ZrNbS4 (P2/m)

ZrNbS4 was modelled from PtS2 (P-3m1) by replacing 50% of the Pt by Nb in an ordered pattern, then replacing Pt by Zr.

Our DFT code relaxed the cell in r2SCAN+D3(BJ), with our DFT code's soft PAW datasets, plane waves to 500 eV, Gaussian smearing of 0.1 eV. A copy was also relaxed with the hybrid HSE06+D3(BJ) (our DFT code) and rVV10 (VASP).

Computing times, on virtual CPUs of a shared Intel Xeon server
Method | k-points | One run
r2SCAN+D3(BJ) (our DFT code) | 7×11×6 | 1.7 min on 1 CPU
rVV10 (VASP) | 7×11×6 | not given
MS-B86bl (VASP) | 7×11×6 | not given
HSE06+D3(BJ) (our DFT code) | 6×9×5 | 1.8 min on 2 CPUs
One run is the wall time to compute the 6-atom cell from scratch, at fixed geometry with those k-points, plus any analysis of its bands, orbitals and charges, which differs between methods.

The formation energy's elemental references include the S8 molecule. HSE06+D3(BJ) (our DFT code): In tests on layered crystals, this functional made a layer's own lattice about 1% too small, and put the layers about 3% too close. HSE06+D3(BJ) tends to make a metal's bands too wide and its moments too large, so a GGA is often nearer to measurement. The density of states is a broadened average over interpolated bands, and can be 20% or more from the value at the Fermi level itself.

The crystal is monoclinic (P2/m). Its primitive cell in POSCAR format:
ZrNbS4
1.0
-0.0213 0.0123 5.8529
1.7488 3.029 0
-5.2864 3.0521 0.0157
S Nb Zr
4 1 1
Direct
0.2534 0.5 0.1578
0.2568 0 0.6756
0.7466 0.5 0.8422
0.7432 0 0.3244
0 0 0
0 0.5 0.5

Property | Method and value
Formation energy (eV/atom) | r2SCAN+D3(BJ) gives −1.525, HSE06+D3(BJ) gives −1.489, rVV10 gives −1.380
Volume per atom (Å³) | r2SCAN+D3(BJ) gives 20.83, HSE06+D3(BJ) gives 19.33, rVV10 gives 21.28
Density of states at E_F (states/eV per atom) | r2SCAN+D3(BJ) gives 0.41, HSE06+D3(BJ) gives 0.32, rVV10 gives 0.45

It has no band gap in r2SCAN+D3(BJ), and the states at the Fermi level are mainly Nb d and S p. It has none in HSE06+D3(BJ) either. The tight-binding model GFN1-xTB disagrees on the density of states at E_F, giving 1.25 states/eV per atom.